Relaxed structures: YSc2N3

Biaxial strain was applied to YSc2N3 in the (100) plane. Positive strain is tensile. Indices refer to the conventional cell of the ordered crystal (C2/m). On the cubic axes of the simpler crystal in which Sc and Y aren't told apart, (100) is of the type {111}. The atoms and the rest of the lattice relaxed, so that the only stress is the imposed one.

YSc2N3 (C2/m), -0.5% biaxial strain in the (100) plane, relaxed in PBE (Quantum ESPRESSO):
{"group": "C2/m", "cell": {"a": 17.106, "b": 3.271, "c": 5.668, "beta": 109.35}, "sites": [["N", "4i", 0.0795, 0.5, 0.9183], ["N", "4i", 0.0804, 0, 0.4086], ["N", "4i", 0.2472, 0, 0.2632], ["Sc", "2a", 0, 0, 0], ["Sc", "2d", 0, 0.5, 0.5], ["Sc", "4i", 0.1654, 0.5, 0.3334], ["Y", "4i", 0.1647, 0, 0.8296]]}

YSc2N3 (C2/m), +0.5% biaxial strain in the (100) plane, relaxed in PBE (Quantum ESPRESSO):
{"group": "C2/m", "cell": {"a": 17.058, "b": 3.304, "c": 5.725, "beta": 109.6}, "sites": [["N", "4i", 0.0796, 0.5, 0.2409], ["N", "4i", 0.0804, 0, 0.752], ["N", "4i", 0.2474, 0, 0.2313], ["Sc", "2a", 0, 0, 0], ["Sc", "2d", 0, 0.5, 0.5], ["Sc", "4i", 0.1656, 0.5, 0.9973], ["Y", "4i", 0.1646, 0, 0.4997]]}

YSc2N3 (C2/m), +1% biaxial strain in the (100) plane, relaxed in PBE (Quantum ESPRESSO):
{"group": "C2/m", "cell": {"a": 17.034, "b": 3.321, "c": 5.754, "beta": 109.73}, "sites": [["N", "4i", 0.0797, 0.5, 0.2411], ["N", "4i", 0.0804, 0, 0.7519], ["N", "4i", 0.2475, 0, 0.2313], ["Sc", "2a", 0, 0, 0], ["Sc", "2d", 0, 0.5, 0.5], ["Sc", "4i", 0.1657, 0.5, 0.9972], ["Y", "4i", 0.1646, 0, 0.4997]]}

YSc2N3 (C2/m), +1% biaxial strain in the (100) plane, other dimensions held, relaxed in PBE (Quantum ESPRESSO):
{"group": "C2/m", "cell": {"a": 17.101, "b": 3.321, "c": 5.754, "beta": 109.66}, "sites": [["N", "4i", 0.0797, 0.5, 0.2411], ["N", "4i", 0.0804, 0, 0.7519], ["N", "4i", 0.2475, 0, 0.2314], ["Sc", "2a", 0, 0, 0], ["Sc", "2d", 0, 0.5, 0.5], ["Sc", "4i", 0.1657, 0.5, 0.9973], ["Y", "4i", 0.1646, 0, 0.4996]]}
